Relaxed structures: Ru2SiGe

The Ge and Si atoms of Ru2SiGe were arranged in different patterns on the sites that they share. All patterns used one cell of 12 atoms with 6 of these sites, and the atoms and the lattice relaxed.

Ru2SiGe (P-3m1), relaxed in r2SCAN (VASP):
{"group": "P-3m1", "cell": {"a": 4.188, "c": 10.296}, "sites": [["Ge", "1a", 0, 0, 0], ["Ge", "2d", "1/3", "2/3", 0.8287], ["Ru", "2c", 0, 0, 0.2596], ["Ru", "2d", "1/3", "2/3", 0.0884], ["Ru", "2d", "1/3", "2/3", 0.5788], ["Si", "1b", 0, 0, 0.5], ["Si", "2d", "1/3", "2/3", 0.3384]]}

Ru2SiGe (P-3m1), relaxed in PBEsol (GPAW):
{"group": "P-3m1", "cell": {"a": 4.186, "c": 10.247}, "sites": [["Ge", "1b", 0, 0, 0.5], ["Ge", "2d", "1/3", "2/3", 0.6705], ["Ru", "2c", 0, 0, 0.2414], ["Ru", "2d", "1/3", "2/3", 0.4121], ["Ru", "2d", "1/3", "2/3", 0.9208], ["Si", "1a", 0, 0, 0], ["Si", "2d", "1/3", "2/3", 0.1624]]}

Ru2SiGe (P-3m1), relaxed in optPBE-vdW (VASP):
{"group": "P-3m1", "cell": {"a": 4.258, "c": 10.344}, "sites": [["Ge", "1a", 0, 0, 0], ["Ge", "2d", "1/3", "2/3", 0.8294], ["Ru", "2c", 0, 0, 0.2601], ["Ru", "2d", "1/3", "2/3", 0.0887], ["Ru", "2d", "1/3", "2/3", 0.5784], ["Si", "1b", 0, 0, 0.5], ["Si", "2d", "1/3", "2/3", 0.3378]]}

Ru2SiGe (Fm-3m), relaxed in r2SCAN (VASP):
{"group": "Fm-3m", "cell": {"a": 5.929}, "sites": [["Ge", "4b", 0, 0, 0.5], ["Ru", "8c", 0.25, 0.25, 0.25], ["Si", "4a", 0, 0, 0]]}

Ru2SiGe (P3m1), relaxed in PBEsol (GPAW):
{"group": "P3m1", "cell": {"a": 4.18, "c": 10.273}, "sites": [["Ge", "1a", 0, 0, 0.2526], ["Ge", "1c", "2/3", "1/3", 0.4233], ["Ge", "1c", "2/3", "1/3", 0.9193], ["Ru", "1a", 0, 0, 0.0024], ["Ru", "1a", 0, 0, 0.5108], ["Ru", "1b", "1/3", "2/3", 0.3382], ["Ru", "1b", "1/3", "2/3", 0.8339], ["Ru", "1c", "2/3", "1/3", 0.1673], ["Ru", "1c", "2/3", "1/3", 0.6715], ["Si", "1a", 0, 0, 0.7525], ["Si", "1b", "1/3", "2/3", 0.086], ["Si", "1b", "1/3", "2/3", 0.5906]]}

Ru2SiGe (P3m1), relaxed in optPBE-vdW (VASP):
{"group": "P3m1", "cell": {"a": 4.255, "c": 10.359}, "sites": [["Ge", "1a", 0, 0, 0.7471], ["Ge", "1b", "1/3", "2/3", 0.0809], ["Ge", "1b", "1/3", "2/3", 0.5769], ["Ru", "1a", 0, 0, 0.4879], ["Ru", "1a", 0, 0, 0.9981], ["Ru", "1b", "1/3", "2/3", 0.3283], ["Ru", "1b", "1/3", "2/3", 0.8332], ["Ru", "1c", "2/3", "1/3", 0.1667], ["Ru", "1c", "2/3", "1/3", 0.6616], ["Si", "1a", 0, 0, 0.2471], ["Si", "1c", "2/3", "1/3", 0.4094], ["Si", "1c", "2/3", "1/3", 0.9141]]}
